Relaxed structures: TiNb2Ga4

In TiNb2Ga4, one Ti atom in 4 was replaced by V, Hf or W. All runs used one cell of 28 atoms, in which the atoms and the lattice relaxed.

TiNb2Ga4 (I4/mmm), relaxed in r2SCAN+D3(BJ):
{"group": "I4/mmm", "cell": {"a": 6.454, "c": 5.5}, "sites": [["Ga", "8h", 0.2005, 0.2005, 0.5], ["Nb", "4d", 0, 0.5, 0.25], ["Ti", "2a", 0, 0, 0]]}

TiNb2Ga4 (I4/mmm), relaxed in HSE06:
{"group": "I4/mmm", "cell": {"a": 6.486, "c": 5.523}, "sites": [["Ga", "8h", 0.2021, 0.2021, 0.5], ["Nb", "4d", 0, 0.5, 0.25], ["Ti", "2a", 0, 0, 0]]}

TiNb2Ga4 (I4/mmm), relaxed in HSE12:
{"group": "I4/mmm", "cell": {"a": 6.475, "c": 5.517}, "sites": [["Ga", "8h", 0.2022, 0.2022, 0.5], ["Nb", "4d", 0, 0.5, 0.25], ["Ti", "2a", 0, 0, 0]]}

V substituting for Ti in TiNb2Ga4 (I4/mmm), 1 in 4, spin-polarized, relaxed in r2SCAN:
{"group": "I4/mmm", "cell": {"a": 9.188, "c": 11.063}, "sites": [["Ga", "8i", 0, 0.2962, 0], ["Ga", "8j", 0, 0.2993, 0.5], ["Ga", "16n", 0, 0.202, 0.2515], ["Nb", "16m", 0.2499, 0.2499, 0.3751], ["Ti", "2b", 0, 0, 0.5], ["Ti", "4d", 0, 0.5, 0.25], ["V", "2a", 0, 0, 0]]}

V substituting for Ti in TiNb2Ga4 (I4/mmm), 1 in 4, spin-polarized, relaxed in PBEsol:
{"group": "I4/mmm", "cell": {"a": 9.115, "c": 11.0}, "sites": [["Ga", "8i", 0, 0.294, 0], ["Ga", "8j", 0, 0.2998, 0.5], ["Ga", "16n", 0, 0.2017, 0.2508], ["Nb", "16m", 0.2499, 0.2499, 0.3749], ["Ti", "2b", 0, 0, 0.5], ["Ti", "4d", 0, 0.5, 0.25], ["V", "2a", 0, 0, 0]]}

V substituting for Ti in TiNb2Ga4 (I4/mmm), 1 in 4, spin-polarized, relaxed in r2SCAN+D3(BJ):
{"group": "I4/mmm", "cell": {"a": 9.137, "c": 10.998}, "sites": [["Ga", "8i", 0, 0.2966, 0], ["Ga", "8j", 0, 0.3, 0.5], ["Ga", "16n", 0, 0.2014, 0.2513], ["Nb", "16m", 0.2498, 0.2498, 0.3751], ["Ti", "2b", 0, 0, 0.5], ["Ti", "4d", 0, 0.5, 0.25], ["V", "2a", 0, 0, 0]]}

Hf substituting for Ti in TiNb2Ga4 (I4/mmm), 1 in 4, relaxed in r2SCAN:
{"group": "I4/mmm", "cell": {"a": 9.196, "c": 11.059}, "sites": [["Ga", "8i", 0, 0.3073, 0], ["Ga", "8j", 0, 0.2959, 0.5], ["Ga", "16n", 0, 0.2009, 0.2504], ["Hf", "2a", 0, 0, 0], ["Nb", "16m", 0.2493, 0.2493, 0.1249], ["Ti", "2b", 0, 0, 0.5], ["Ti", "4d", 0, 0.5, 0.25]]}

Hf substituting for Ti in TiNb2Ga4 (I4/mmm), 1 in 4, relaxed in PBEsol:
{"group": "I4/mmm", "cell": {"a": 9.143, "c": 10.997}, "sites": [["Ga", "8i", 0, 0.307, 0], ["Ga", "8j", 0, 0.2949, 0.5], ["Ga", "16n", 0, 0.2016, 0.2505], ["Hf", "2a", 0, 0, 0], ["Nb", "16m", 0.2493, 0.2493, 0.1249], ["Ti", "2b", 0, 0, 0.5], ["Ti", "4d", 0, 0.5, 0.25]]}

Hf substituting for Ti in TiNb2Ga4 (I4/mmm), 1 in 4, relaxed in r2SCAN+D3(BJ):
{"group": "I4/mmm", "cell": {"a": 9.149, "c": 10.995}, "sites": [["Ga", "8i", 0, 0.3078, 0], ["Ga", "8j", 0, 0.2961, 0.5], ["Ga", "16n", 0, 0.2005, 0.2506], ["Hf", "2a", 0, 0, 0], ["Nb", "16m", 0.2492, 0.2492, 0.1249], ["Ti", "2b", 0, 0, 0.5], ["Ti", "4d", 0, 0.5, 0.25]]}

Hf substituting for Ti in TiNb2Ga4 (I4/mmm), 1 in 4, relaxed in HSE06:
{"group": "I4/mmm", "cell": {"a": 9.198, "c": 11.041}, "sites": [["Ga", "8i", 0, 0.3071, 0], ["Ga", "8j", 0, 0.2943, 0.5], ["Ga", "16n", 0, 0.2023, 0.2504], ["Hf", "2a", 0, 0, 0], ["Nb", "16m", 0.2493, 0.2493, 0.1249], ["Ti", "2b", 0, 0, 0.5], ["Ti", "4d", 0, 0.5, 0.25]]}

Hf substituting for Ti in TiNb2Ga4 (I4/mmm), 1 in 4, relaxed in HSE12:
{"group": "I4/mmm", "cell": {"a": 9.183, "c": 11.027}, "sites": [["Ga", "8i", 0, 0.3072, 0], ["Ga", "8j", 0, 0.2942, 0.5], ["Ga", "16n", 0, 0.2024, 0.2504], ["Hf", "2a", 0, 0, 0], ["Nb", "16m", 0.2493, 0.2493, 0.1249], ["Ti", "2b", 0, 0, 0.5], ["Ti", "4d", 0, 0.5, 0.25]]}

W substituting for Ti in TiNb2Ga4 (I4/mmm), 1 in 4, relaxed in r2SCAN:
{"group": "I4/mmm", "cell": {"a": 9.162, "c": 11.026}, "sites": [["Ga", "8i", 0, 0.2957, 0], ["Ga", "8j", 0, 0.3002, 0.5], ["Ga", "16n", 0, 0.1998, 0.2483], ["Nb", "16m", 0.2489, 0.2489, 0.3748], ["Ti", "2b", 0, 0, 0.5], ["Ti", "4d", 0, 0.5, 0.25], ["W", "2a", 0, 0, 0]]}

W substituting for Ti in TiNb2Ga4 (I4/mmm), 1 in 4, relaxed in PBEsol:
{"group": "I4/mmm", "cell": {"a": 9.11, "c": 10.967}, "sites": [["Ga", "8i", 0, 0.2961, 0], ["Ga", "8j", 0, 0.2991, 0.5], ["Ga", "16n", 0, 0.2006, 0.2494], ["Nb", "16m", 0.2495, 0.2495, 0.3748], ["Ti", "2b", 0, 0, 0.5], ["Ti", "4d", 0, 0.5, 0.25], ["W", "2a", 0, 0, 0]]}

W substituting for Ti in TiNb2Ga4 (I4/mmm), 1 in 4, relaxed in r2SCAN+D3(BJ):
{"group": "I4/mmm", "cell": {"a": 9.115, "c": 10.961}, "sites": [["Ga", "8i", 0, 0.2964, 0], ["Ga", "8j", 0, 0.3006, 0.5], ["Ga", "16n", 0, 0.1995, 0.2484], ["Nb", "16m", 0.249, 0.249, 0.3748], ["Ti", "2b", 0, 0, 0.5], ["Ti", "4d", 0, 0.5, 0.25], ["W", "2a", 0, 0, 0]]}

W substituting for Ti in TiNb2Ga4 (I4/mmm), 1 in 4, relaxed in HSE06:
{"group": "I4/mmm", "cell": {"a": 9.164, "c": 11.0}, "sites": [["Ga", "8i", 0, 0.2945, 0], ["Ga", "8j", 0, 0.2992, 0.5], ["Ga", "16n", 0, 0.2006, 0.2478], ["Nb", "16m", 0.2485, 0.2485, 0.3749], ["Ti", "2b", 0, 0, 0.5], ["Ti", "4d", 0, 0.5, 0.25], ["W", "2a", 0, 0, 0]]}

W substituting for Ti in TiNb2Ga4 (I4/mmm), 1 in 4, relaxed in HSE12:
{"group": "I4/mmm", "cell": {"a": 9.149, "c": 10.983}, "sites": [["Ga", "8i", 0, 0.2944, 0], ["Ga", "8j", 0, 0.2994, 0.5], ["Ga", "16n", 0, 0.2005, 0.2474], ["Nb", "16m", 0.2483, 0.2483, 0.375], ["Ti", "2b", 0, 0, 0.5], ["Ti", "4d", 0, 0.5, 0.25], ["W", "2a", 0, 0, 0]]}
